Orthorhombic SmFeO3 from first principles

The starting structure is Materials Project mp-20243.

Method
VASP relaxed the atoms and the lattice in PBE+U, with PBE PAW potentials (O, Fe_pv, Sm_3), a 520 eV cutoff, Gaussian smearing of 0.05 eV, U = 5.3 eV on Fe d and 4×3×4 k-points along the computed cell's own vectors. r2SCAN was run once at that geometry, with no U, from the same starting spins. The spins are collinear and spin–orbit coupling is left out, so no moment has an orbital part. An atom's moment is the part within a sphere round it, so the atoms' moments needn't add up to the cell's. In a test, such moments on V to Ni lay typically 0.2 to 0.4 μB from measured ordered moments. In a test, a search of spin orders like the one below ended with antiparallel spins for three in four known antiferromagnets, and with parallel ones for seven in eight ferromagnets.

Computing times, on virtual CPUs of a shared server
Method | k-points | Work | Runs | Total CPU time
PBE+U (VASP) | 4×3×4 | 1 cell of 20 atoms, relaxed | 6 | 84 min
r2SCAN (VASP) | 4×3×4 | 1 cell of 20 atoms, fixed geometry | 1 | 30 min
A total includes any relaxation, mostly from another method's geometry, and further runs for band edges, spin states, other properties or references, whose cells and meshes can differ.

The 4f electrons of Sm are frozen in the core, as in Sm³⁺, so no computed moment includes theirs. By Hund's rules the free ion has 0.71 μB, from spin and orbit together, and a crystal's field can lower that. The PBE+U formation energy is against the pure elements, each relaxed by the same method but with no U on Fe. It includes the fitted corrections of Wang et al. (2021) that the Materials Project uses: −0.687 eV for each O and −2.256 eV for each Fe. In a test on known compounds, such values lay typically 0.05 eV per atom from measured enthalpies, and over 0.18 in one case of ten. It doesn't show whether the crystal is stable against other compounds.

Structure
The crystal is orthorhombic (Pnma). Its 20-atom cell in JSON:
{"lattice_angstrom": [[5.6695, 0.0, 0.0], [0.0, 7.7795, 0.0], [0.0, 0.0, 5.4213]], "species": ["O", "O", "O", "O", "O", "O", "O", "O", "O", "O", "O", "O", "Fe", "Fe", "Fe", "Fe", "Sm", "Sm", "Sm", "Sm"], "fractional": [[0.4676, 0.25, 0.8998], [0.9676, 0.25, 0.6002], [0.5324, 0.75, 0.1002], [0.0324, 0.75, 0.3998], [0.299, 0.0526, 0.3001], [0.799, 0.4474, 0.1999], [0.701, 0.5526, 0.6999], [0.201, 0.9474, 0.8001], [0.701, 0.9474, 0.6999], [0.201, 0.5526, 0.8001], [0.299, 0.4474, 0.3001], [0.799, 0.0526, 0.1999], [0.5, 0.0, 0.0], [0.0, 0.5, 0.5], [0.5, 0.5, 0.0], [0.0, 0.0, 0.5], [0.0614, 0.25, 0.0162], [0.5614, 0.25, 0.4838], [0.9386, 0.75, 0.9838], [0.4386, 0.75, 0.5162]]}

Spin moments in μB, without the 4f electrons of Sm, in the same order of atoms:
PBE+U: 0.00 0.00 0.00 0.00 0.01 0.01 −0.01 −0.01 0.01 0.01 −0.01 −0.01 4.22 4.22 −4.22 −4.22 0.00 0.00 0.00 0.00
r2SCAN: 0.00 0.00 0.00 0.00 0.01 0.01 −0.01 −0.01 0.01 0.01 −0.01 −0.01 4.00 4.00 −4.00 −4.00 0.00 0.00 0.00 0.00

Results
Property | Method and value
Net spin moment of the 20-atom cell, without the 4f electrons of Sm | PBE+U gives 0.00 μB, r2SCAN gives 0.00 μB
Formation energy | PBE+U gives −2.850 eV/atom
Volume | PBE+U gives 11.96 Å³ per atom

In PBE+U the state given has antiparallel spins that cancel, and a gap at the computed k-points. Its spins started with sizes of 5 μB on Fe. The crystal was first relaxed from a start with parallel spins, and two other patterns of signs were then tried at that geometry. The lower lay 178 meV per atom of Fe below the first state, so it was relaxed in its turn and is the one given. The first had parallel spins, with a net moment of 20.00 μB for this cell. An order that wasn't tried may lie lower. The relaxation kept the symmetry of the atoms and their starting spins. Any distortions of under 0.02 Å were then averaged out.

Experiment
The measured lattice constant c is 5.39827 Å at 301 K (Kuo et al., 2014; the middle of 4 reports), while PBE+U gives 5.421 Å. The measured lattice constant a is 5.5917 Å (Sangaletti et al., 2001; the middle of 4 reports), while PBE+U gives 5.670 Å. The measured lattice constant b is 7.7071 Å at 301 K (Kuo et al., 2014; the middle of 4 reports), while PBE+U gives 7.780 Å. The measured magnetic order is antiferromagnetic (Kuo et al., 2014; one of 2 reports). The measured ordered moment of Fe is 3.692 μB at 300 K (Kuo et al., 2014; it includes the orbital moment). The measured formation enthalpy is −2.809 eV/atom at 298 K (quoted by Petrov, 2015; it is an enthalpy at finite temperature), while PBE+U gives −2.850 eV/atom.